Relaxed structures: LaSbRu2O6

The amount of N in LaSbRu2O6 was varied, by putting it in place of one O atom (next to 2 Ru) in cells of 20 and 10 atoms. In each cell the atoms and the lattice relaxed.

N substituting for O (next to 2 Ru) in LaSbRu2O6 (R3), 8.33% N, relaxed in PBE (Quantum ESPRESSO):
20
Lattice="-2.7261 4.8965 -0.0029 2.9639 5.0322 -0.0438 -2.7439 1.6287 -9.0383" pbc="T T T"
Ru -2.677 8.339 -8.571
O -2.065 10.105 -7.575
O -1.814 2.88 -7.494
O -1.366 7.07 -7.503
La -2.661 5.121 -6.921
Ru 0.142 6.676 -6.138
O -0.946 5.315 -4.979
O -3.865 6.134 -4.962
O -0.277 8.26 -4.907
Sb -2.534 8.264 -4.543
Ru -2.662 4.911 -3.826
O -2.108 6.737 -2.974
O -1.289 3.659 -2.911
O 1.21 4.445 -2.92
La 0.327 6.668 -2.904
Ru 0.185 3.242 -1.472
O 1.702 6.945 -0.774
N -1.151 7.592 -0.505
O -0.467 4.811 -0.285
Sb -2.646 4.98 -0.01

N substituting for O (next to 2 Ru) in LaSbRu2O6 (R3), 16.7% N, relaxed in PBE (Quantum ESPRESSO):
10
Lattice="2.7881 1.6983 4.4595 -2.97 1.5263 4.6447 -0.2416 -3.3105 4.5836" pbc="T T T"
Ru -0.015 -0.043 3.071
O -0.665 1.462 4.314
Sb -0.185 -3.218 4.605
O 1.278 2.069 6.092
O 0.804 -2.146 6.168
O -2.514 0.076 6.199
La -0.103 0.089 6.412
O 1.358 0.342 8.459
N -1.564 0.955 8.699
Ru -0.364 0.016 9.685
